Relaxed structures: Bi2ScSbSe2Te4

Biaxial strain was applied to a sheet of Bi2ScSbSe2Te4 in its plane. Positive strain is tensile. Only the atoms relaxed in the strained cells.

A sheet of Bi2ScSbSe2Te4, relaxed in PBE (VASP):
10
Lattice="4.2384 0 0 0 7.418 0 0 0 20.2251" pbc="T T F"
Te 2.119 1.072 6.47
Te 0 5.05 6.583
Sb 0 2.494 7.96
Sc 2.119 6.126 8.292
Te 0 7.359 10.041
Te 2.119 3.766 10.074
Bi 0 4.985 12.166
Bi 2.119 1.248 12.292
Se 0 2.484 13.747
Se 2.119 6.216 13.737

A sheet of Bi2ScSbSe2Te4, +1.5% biaxial strain in its plane, relaxed in PBE (VASP):
10
Lattice="4.302 0 0 0 7.5296 0 0 0 20.2251" pbc="T T F"
Te 2.151 1.106 6.537
Te 0 5.104 6.632
Sb 0 2.534 8.007
Sc 2.151 6.215 8.297
Te 0 7.447 10.037
Te 2.151 3.845 10.08
Bi 0 5.065 12.153
Bi 2.151 1.264 12.258
Se 0 2.507 13.681
Se 2.151 6.325 13.682

A sheet of Bi2ScSbSe2Te4, +3% biaxial strain in its plane, relaxed in PBE (VASP):
10
Lattice="4.3656 0 0 0 7.6409 0 0 0 20.2251" pbc="T T F"
Te 2.183 1.142 6.603
Te 0 5.16 6.677
Sb 0 2.577 8.05
Sc 2.183 6.303 8.302
Te 0 7.53 10.032
Te 2.183 3.928 10.086
Bi 0 5.148 12.137
Bi 2.183 1.277 12.23
Se 0 2.527 13.616
Se 2.183 6.434 13.631

A sheet of Bi2ScSbSe2Te4, +6% biaxial strain in its plane, relaxed in PBE (VASP):
10
Lattice="4.4927 0 0 0 7.8635 0 0 0 20.2251" pbc="T T F"
Te 2.246 1.221 6.751
Te 0 5.261 6.755
Sb 0 2.68 8.138
Sc 2.246 6.469 8.313
Te 0 7.673 10.015
Te 2.246 4.107 10.103
Bi 0 5.333 12.1
Bi 2.246 1.298 12.179
Se 0 2.546 13.48
Se 2.246 6.662 13.53
